Computed properties of CaY2Te3 (P-3m1)

The starting structure is a calculated one from the Open Quantum Materials Database.

Method
We optimised the atoms and lattice with plane-wave r2SCAN in our DFT code, keeping the symmetry. For comparison we relaxed it with PBEsol (our DFT code).

Computing times, on virtual CPUs of a shared AMD EPYC server
Method | k-points | One run
r2SCAN (our DFT code) | 11×11×4 | 44 s on 1 CPU
PBEsol (our DFT code) | 11×11×4 | 28 s on 1 CPU
rMS-RPBEl (VASP) | 11×11×4 | not given
r2SCAN+rVV10 (our DFT code) | 11×11×4 | 27 s on 1 CPU
HSE06 (our DFT code) | 9×9×3 | 32 s on 6 CPUs
One run is the wall time to compute the 6-atom cell from scratch, at fixed geometry with those k-points, plus any analysis of its bands, orbitals and charges, which differs between methods.

The plasma energy is the unscreened one, from the bands' slopes on the Fermi surface, which was sampled on a fine grid of its own, and not on the k-mesh. It is not the plasmon's energy, which is shifted by transitions between bands. Among metals that have been measured, Drude fits to optical data mostly come within 10% of such values for simple and noble metals. They are up to about 40% lower for transition metals and their compounds, and lower still for strongly correlated ones. The mean over directions is a root mean square, and can be far from the value in any one direction: here the values in the basal plane and along c differ by a factor of up to 2.8. The resistivity is only the part that phonons cause in a perfect, ordered crystal, by the Boltzmann equation with harmonic phonons and no thermal expansion. In tests, half of 74 compounds measured 1.1 to 2 times r2SCAN's value, or 1.2 to 2.1 times PBEsol's, in part from their defects. A quarter measured more, carbides often several times as much, and a few about a third less than was computed. The mean over directions is the inverse of the mean conductivity, and is near a polycrystal's value.

Properties
Property | Method and value
Formation energy (eV/atom) | r2SCAN gives −1.673, PBEsol gives −1.478
Volume per atom (Å³) | r2SCAN gives 30.24, PBEsol gives 28.96
Resistivity from phonons at 300 K (mean over directions), in μΩ cm | PBEsol gives 56.7
Drude plasma energy (mean over directions), in eV | r2SCAN gives 2.91, PBEsol gives 3.25

It has no band gap in r2SCAN, and the states at the Fermi level are mainly Y d. It has none in HSE06 either.

Stability
At 0 K, r2SCAN finds no imaginary vibration in a supercell of 192 atoms, though the machine-learned potential SevenNet-l3i5 finds it unstable, with imaginary vibration in a supercell of 24 atoms (down to 30i cm⁻¹).

Structure
The crystal is trigonal (P-3m1). Its primitive cell in extended XYZ format, in Å:
6
Lattice="4.4156 0 0 -2.2078 3.824 0 0 0 10.7438" pbc="T T T"
Ca 0 0 0
Y 0 2.549 3.727
Y 2.208 1.275 7.016
Te 0 0 5.372
Te 0 2.549 8.883
Te 2.208 1.275 1.86